Relaxed structures: Al3TiRh4

In Al3TiRh4, every Al atom was replaced by Zn, Ag or In. Each began in the structure of Al3TiRh4, and the atoms and the lattice relaxed within its symmetry.

Al3TiRh4 (P4/mmm), relaxed in BEEF-vdW (VASP):
{"group": "P4/mmm", "cell": {"a": 4.291, "c": 6.09}, "sites": [["Al", "1a", 0, 0, 0], ["Al", "1b", 0, 0, 0.5], ["Al", "1c", 0.5, 0.5, 0], ["Rh", "4i", 0, 0.5, 0.2466], ["Ti", "1d", 0.5, 0.5, 0.5]]}

Zn3TiRh4 (P4/mmm), relaxed in PBEsol (our DFT code):
{"group": "P4/mmm", "cell": {"a": 4.221, "c": 5.993}, "sites": [["Rh", "4i", 0, 0.5, 0.2485], ["Ti", "1d", 0.5, 0.5, 0.5], ["Zn", "1a", 0, 0, 0], ["Zn", "1b", 0, 0, 0.5], ["Zn", "1c", 0.5, 0.5, 0]]}

Zn3TiRh4 (P4/mmm), relaxed in BEEF-vdW (VASP):
{"group": "P4/mmm", "cell": {"a": 4.302, "c": 6.119}, "sites": [["Rh", "4i", 0, 0.5, 0.2502], ["Ti", "1d", 0.5, 0.5, 0.5], ["Zn", "1a", 0, 0, 0], ["Zn", "1b", 0, 0, 0.5], ["Zn", "1c", 0.5, 0.5, 0]]}

Ag3TiRh4 (P4/mmm), relaxed in PBEsol (our DFT code):
{"group": "P4/mmm", "cell": {"a": 3.899, "c": 7.789}, "sites": [["Ag", "1a", 0, 0, 0], ["Ag", "1b", 0, 0, 0.5], ["Ag", "1c", 0.5, 0.5, 0], ["Rh", "4i", 0, 0.5, 0.2629], ["Ti", "1d", 0.5, 0.5, 0.5]]}

Ag3TiRh4 (P4/mmm), relaxed in BEEF-vdW (VASP):
{"group": "P4/mmm", "cell": {"a": 3.995, "c": 7.966}, "sites": [["Ag", "1a", 0, 0, 0], ["Ag", "1b", 0, 0, 0.5], ["Ag", "1c", 0.5, 0.5, 0], ["Rh", "4i", 0, 0.5, 0.266], ["Ti", "1d", 0.5, 0.5, 0.5]]}

In3TiRh4 (P4/mmm), relaxed in PBEsol (our DFT code):
{"group": "P4/mmm", "cell": {"a": 4.295, "c": 6.829}, "sites": [["In", "1a", 0, 0, 0], ["In", "1b", 0, 0, 0.5], ["In", "1c", 0.5, 0.5, 0], ["Rh", "4i", 0, 0.5, 0.2612], ["Ti", "1d", 0.5, 0.5, 0.5]]}

In3TiRh4 (P4/mmm), relaxed in BEEF-vdW (VASP):
{"group": "P4/mmm", "cell": {"a": 4.395, "c": 6.905}, "sites": [["In", "1a", 0, 0, 0], ["In", "1b", 0, 0, 0.5], ["In", "1c", 0.5, 0.5, 0], ["Rh", "4i", 0, 0.5, 0.2619], ["Ti", "1d", 0.5, 0.5, 0.5]]}

In3TiRh4 (P4/mmm), relaxed in HSE06 (our DFT code):
{"group": "P4/mmm", "cell": {"a": 4.317, "c": 6.816}, "sites": [["In", "1a", 0, 0, 0], ["In", "1b", 0, 0, 0.5], ["In", "1c", 0.5, 0.5, 0], ["Rh", "4i", 0, 0.5, 0.2625], ["Ti", "1d", 0.5, 0.5, 0.5]]}

Zn3TiRh4 (P4/mmm), held on the lattice of Al3TiRh4, relaxed in r2SCAN (our DFT code):
{"group": "P4/mmm", "cell": {"a": 4.248, "c": 6.034}, "sites": [["Rh", "4i", 0, 0.5, 0.2488], ["Ti", "1d", 0.5, 0.5, 0.5], ["Zn", "1a", 0, 0, 0], ["Zn", "1b", 0, 0, 0.5], ["Zn", "1c", 0.5, 0.5, 0]]}

Zn3TiRh4 (P4/mmm), held on the lattice of Al3TiRh4, relaxed in PBEsol (our DFT code):
{"group": "P4/mmm", "cell": {"a": 4.235, "c": 6.014}, "sites": [["Rh", "4i", 0, 0.5, 0.2486], ["Ti", "1d", 0.5, 0.5, 0.5], ["Zn", "1a", 0, 0, 0], ["Zn", "1b", 0, 0, 0.5], ["Zn", "1c", 0.5, 0.5, 0]]}

Zn3TiRh4 (P4/mmm), held on the lattice of Al3TiRh4, relaxed in BEEF-vdW (VASP):
{"group": "P4/mmm", "cell": {"a": 4.291, "c": 6.09}, "sites": [["Rh", "4i", 0, 0.5, 0.2499], ["Ti", "1d", 0.5, 0.5, 0.5], ["Zn", "1a", 0, 0, 0], ["Zn", "1b", 0, 0, 0.5], ["Zn", "1c", 0.5, 0.5, 0]]}
